Relaxed structures: TiPd

Hydrostatic pressure was applied to TiPd. The atoms and the lattice relaxed at each pressure.

TiPd (Pm-3m), unstable to distortion according to a learned potential, relaxed in r2SCAN (VASP):
{"group": "Pm-3m", "cell": {"a": 3.157}, "sites": [["Pd", "1b", 0.5, 0.5, 0.5], ["Ti", "1a", 0, 0, 0]]}

TiPd (Pm-3m), unstable to distortion according to a learned potential, relaxed in LDA (ABINIT):
{"group": "Pm-3m", "cell": {"a": 3.101}, "sites": [["Pd", "1b", 0.5, 0.5, 0.5], ["Ti", "1a", 0, 0, 0]]}

TiPd (Pm-3m), unstable to distortion according to a learned potential, relaxed in r2SCAN-L (VASP):
{"group": "Pm-3m", "cell": {"a": 3.167}, "sites": [["Pd", "1b", 0.5, 0.5, 0.5], ["Ti", "1a", 0, 0, 0]]}

TiPd (Pm-3m), unstable to distortion according to a learned potential, relaxed in SCAN (GPAW):
{"group": "Pm-3m", "cell": {"a": 3.144}, "sites": [["Pd", "1b", 0.5, 0.5, 0.5], ["Ti", "1a", 0, 0, 0]]}

TiPd (Pm-3m), unstable to distortion according to a learned potential, relaxed in HSE06 (VASP):
{"group": "Pm-3m", "cell": {"a": 3.153}, "sites": [["Pd", "1b", 0.5, 0.5, 0.5], ["Ti", "1a", 0, 0, 0]]}

TiPd (Pm-3m), at 2.5 GPa, relaxed in r2SCAN (VASP):
{"group": "Pm-3m", "cell": {"a": 3.142}, "sites": [["Pd", "1b", 0.5, 0.5, 0.5], ["Ti", "1a", 0, 0, 0]]}

TiPd (Pm-3m), at 2.5 GPa, relaxed in PBEsol (Quantum ESPRESSO):
{"group": "Pm-3m", "cell": {"a": 3.118}, "sites": [["Pd", "1b", 0.5, 0.5, 0.5], ["Ti", "1a", 0, 0, 0]]}

TiPd (Pm-3m), at 2.5 GPa, relaxed in LDA (ABINIT):
{"group": "Pm-3m", "cell": {"a": 3.088}, "sites": [["Pd", "1b", 0.5, 0.5, 0.5], ["Ti", "1a", 0, 0, 0]]}

TiPd (Pm-3m), at 2.5 GPa, relaxed in r2SCAN-L (VASP):
{"group": "Pm-3m", "cell": {"a": 3.15}, "sites": [["Pd", "1b", 0.5, 0.5, 0.5], ["Ti", "1a", 0, 0, 0]]}

TiPd (Pm-3m), at 2.5 GPa, relaxed in SCAN (GPAW):
{"group": "Pm-3m", "cell": {"a": 3.129}, "sites": [["Pd", "1b", 0.5, 0.5, 0.5], ["Ti", "1a", 0, 0, 0]]}

TiPd (Pm-3m), at 2.5 GPa, relaxed in HSE06 (VASP):
{"group": "Pm-3m", "cell": {"a": 3.139}, "sites": [["Pd", "1b", 0.5, 0.5, 0.5], ["Ti", "1a", 0, 0, 0]]}

TiPd (Pm-3m), at 5 GPa, relaxed in r2SCAN (VASP):
{"group": "Pm-3m", "cell": {"a": 3.128}, "sites": [["Pd", "1b", 0.5, 0.5, 0.5], ["Ti", "1a", 0, 0, 0]]}

TiPd (Pm-3m), at 5 GPa, relaxed in PBEsol (Quantum ESPRESSO):
{"group": "Pm-3m", "cell": {"a": 3.104}, "sites": [["Pd", "1b", 0.5, 0.5, 0.5], ["Ti", "1a", 0, 0, 0]]}

TiPd (Pm-3m), at 5 GPa, relaxed in LDA (ABINIT):
{"group": "Pm-3m", "cell": {"a": 3.075}, "sites": [["Pd", "1b", 0.5, 0.5, 0.5], ["Ti", "1a", 0, 0, 0]]}

TiPd (Pm-3m), at 5 GPa, relaxed in r2SCAN-L (VASP):
{"group": "Pm-3m", "cell": {"a": 3.135}, "sites": [["Pd", "1b", 0.5, 0.5, 0.5], ["Ti", "1a", 0, 0, 0]]}

TiPd (Pm-3m), at 5 GPa, relaxed in SCAN (GPAW):
{"group": "Pm-3m", "cell": {"a": 3.116}, "sites": [["Pd", "1b", 0.5, 0.5, 0.5], ["Ti", "1a", 0, 0, 0]]}

TiPd (Pm-3m), at 5 GPa, relaxed in HSE06 (VASP):
{"group": "Pm-3m", "cell": {"a": 3.124}, "sites": [["Pd", "1b", 0.5, 0.5, 0.5], ["Ti", "1a", 0, 0, 0]]}

TiPd (Pm-3m), at 7.5 GPa, relaxed in r2SCAN (VASP):
{"group": "Pm-3m", "cell": {"a": 3.115}, "sites": [["Pd", "1b", 0.5, 0.5, 0.5], ["Ti", "1a", 0, 0, 0]]}

TiPd (Pm-3m), at 7.5 GPa, relaxed in PBEsol (Quantum ESPRESSO):
{"group": "Pm-3m", "cell": {"a": 3.091}, "sites": [["Pd", "1b", 0.5, 0.5, 0.5], ["Ti", "1a", 0, 0, 0]]}

TiPd (Pm-3m), at 7.5 GPa, relaxed in LDA (ABINIT):
{"group": "Pm-3m", "cell": {"a": 3.063}, "sites": [["Pd", "1b", 0.5, 0.5, 0.5], ["Ti", "1a", 0, 0, 0]]}

TiPd (Pm-3m), at 7.5 GPa, relaxed in r2SCAN-L (VASP):
{"group": "Pm-3m", "cell": {"a": 3.121}, "sites": [["Pd", "1b", 0.5, 0.5, 0.5], ["Ti", "1a", 0, 0, 0]]}

TiPd (Pm-3m), at 7.5 GPa, relaxed in SCAN (GPAW):
{"group": "Pm-3m", "cell": {"a": 3.103}, "sites": [["Pd", "1b", 0.5, 0.5, 0.5], ["Ti", "1a", 0, 0, 0]]}

TiPd (Pm-3m), at 7.5 GPa, relaxed in HSE06 (VASP):
{"group": "Pm-3m", "cell": {"a": 3.109}, "sites": [["Pd", "1b", 0.5, 0.5, 0.5], ["Ti", "1a", 0, 0, 0]]}
